Crystal record: CuCoBr2I2 (P1)

CuCoBr2I2 was modelled from CuFeBr2I2 (P1) by replacing Fe by Co.

Method
Structure relaxed by r2SCAN in our DFT code. Relaxed separately: PBEsol (our DFT code) and the machine-learned potential MACE-MPA-0.

Computing times, on virtual CPUs of a shared AMD EPYC server
Method | k-points | One run
r2SCAN (our DFT code) | 5×5×3 | 4.2 min on 2 CPUs
PBEsol (our DFT code) | 5×5×3 | 2.6 min on 2 CPUs
SCAN+rVV10 (VASP) | 5×5×3 | not given
r2SCAN+rVV10 (our DFT code) | 5×5×3 | 3.6 min on 8 CPUs
MACE-MPA-0 | n/a | under 1 s on 1 CPU
One run is the wall time to compute the 12-atom cell from scratch, at fixed geometry with those k-points, plus any analysis of its bands, orbitals and charges, which differs between methods.

r2SCAN often misses the gap of magnetic compounds like this one. The formation energy's elemental references include the Br2 molecule and the I2 molecule. The density of states is a broadened average over interpolated bands, and can be 20% or more from the value at the Fermi level itself. Bulk CuCoBr2I2 was computed with one antiparallel order, which can lower its symmetry. At its relaxed geometry under PBEsol, the parallel order ends about 35 meV per magnetic atom higher, and no other order was tried.

Properties
Property | r2SCAN | PBEsol | MACE-MPA-0
Formation energy (eV/atom) | −0.495 | −0.343 | −0.389
Volume per atom (Å³) | 32.57 | 29.84 | 35.67
Bulk modulus (GPa) | 9 | 10 | 6
Density of states within 0.4 eV of E_F (states/eV per atom) | 0.83 | 0.75 | n/a

It has no band gap in r2SCAN. The hybrid HSE06 in our DFT code has no result, as its electronic state failed the program's own checks. The hybrid HSE06 in the program VASP has no result, as it failed a test of convergence.

Stability
At 0 K, PBEsol finds no imaginary vibration at the zone centre.

Structure
data_CuCoBr2I2
_symmetry_space_group_name_H-M 'P1'
_symmetry_Int_Tables_number 1
_cell_length_a 6.011
_cell_length_b 6.024
_cell_length_c 6.742
_cell_angle_alpha 63.46
_cell_angle_beta 66.3
_cell_angle_gamma 89.7
loop_
_atom_site_label
_atom_site_fract_x
_atom_site_fract_y
_atom_site_fract_z
Co1 0.7604 0.2405 0.4969
Cu1 0.0041 0.0071 0.9957
Br1 0.656 0.1176 0.2526
Br2 0.8667 0.8853 0.762
I1 0.3873 0.3694 0.743
I2 0.1302 0.6118 0.2507